Crystal record: Na2SnMoO6 (R-3)

This crystal was derived from Na2SnWO6 (R3; itself made from LiNbO3 by substitution) by replacing W by Mo.

How was it computed?
Structure relaxed by PBEsol in the program VASP. Also run on that structure: G0W0@PBE (VASP). Relaxed separately: the machine-learned potential PET-OMat-S+D3(BJ).

The G0W0@PBE k-mesh misses a band edge, which was reached by a step of 0.14 eV along the PBEsol bands.

What does the calculation predict?
Property | Method and value
Band gap (eV) | PBEsol gives 2.33, G0W0@PBE gives 3.66
Formation energy (eV/atom) | PBEsol gives −1.925
Volume per atom (Å³) | PBEsol gives 11.71, PET-OMat-S+D3(BJ) gives 11.79
Mean static permittivity | PBEsol gives 43.4
Bulk modulus (GPa) | PBEsol gives 139, PET-OMat-S+D3(BJ) gives 140

In PBEsol the gap is indirect; the valence edge is mainly O p; the conduction edge is mainly Mo d and O p.

What is known of its stability?
At 0 K, PBEsol finds no imaginary vibration at the zone centre.

Where are the atoms?
The crystal is trigonal (R-3). Its primitive cell in extended XYZ format, in Å:
10
Lattice="0 3.1644 -4.5024 2.7404 -1.5822 -4.5024 -2.7404 -1.5822 -4.5024" pbc="T T T"
O -0.39 -1.517 -7.921
O 1.508 0.421 -7.921
O -1.119 1.096 -7.921
O -1.508 -0.421 -5.739
O 0.39 1.517 -5.739
O 1.119 -1.096 -5.739
Na 0 0 -10.185
Na 0 0 -3.474
Sn 0 0 -0.076
Mo 0 0 -6.83

Computing times, on virtual CPUs of a shared server
Method | k-points | One run
PBEsol (VASP) | 6×6×6 | not given
r2SCAN (GPAW) | 6×6×6 | 4.5 min on 8 CPUs
HSE06@PBE (GPAW) | 3×3×3 | 2 min on 2 CPUs
G0W0@PBE (VASP) | 3×3×3 | not given
PET-OMat-S+D3(BJ) | n/a | under 1 s on 1 CPU
One run is the wall time to compute the 10-atom cell from scratch, at fixed geometry with those k-points, plus any analysis of its bands, orbitals and charges, which differs between methods.